HfTiV2Se8 (Cmm2)

This crystal was built from HfTiV2O8 (Cmm2; itself made from VO2 by substitution) by replacing O by Se.

The geometry is from PBE (VASP, 520 eV cutoff) under symmetry constraints. Values from r2SCAN (VASP) follow a separate relaxation.

Computing times, on virtual CPUs of a shared server
Method | k-points | One run
PBE (VASP) | 6×6×5 | 2.2 min on 16 CPUs
r2SCAN (VASP) | 6×6×5 | 6.4 min on 16 CPUs
One run is the wall time to compute the 12-atom cell from scratch, at fixed geometry with those k-points, plus any analysis of its bands, orbitals and charges, which differs between methods.

A machine-learned potential finds that this structure, once disturbed, distorts and gains at least 29 meV per atom. The density of states is a broadened average over interpolated bands, and can be 20% or more from the value at the Fermi level itself. The spins were started parallel, and another order may lie lower.

Formation energy (eV/atom): PBE gives −0.788
Spin moment per atom (μB): PBE gives 0.18, r2SCAN gives 0.19
Volume per atom (Å³): PBE gives 22.94, r2SCAN gives 22.84
Density of states within 0.4 eV of E_F (states/eV per atom): PBE gives 0.55, r2SCAN gives 0.49

It has no band gap in PBE, and the states at the Fermi level are mainly V d and Se p.

data_HfTiV2Se8
_symmetry_space_group_name_H-M 'Cmm2'
_symmetry_Int_Tables_number 35
_cell_length_a 8.721
_cell_length_b 8.752
_cell_length_c 7.212
_cell_angle_alpha 90
_cell_angle_beta 90
_cell_angle_gamma 90
loop_
_atom_site_label
_atom_site_fract_x
_atom_site_fract_y
_atom_site_fract_z
Se1 0 0.2938 0.9887
Se2 0.204 0 0.7512
Se3 0 0.297 0.5147
Se4 0.1921 0 0.2446
Ti1 0 0 0.5128
V1 0 0 0.9851
V2 0 0.5 0.7552
Hf1 0 0.5 0.2486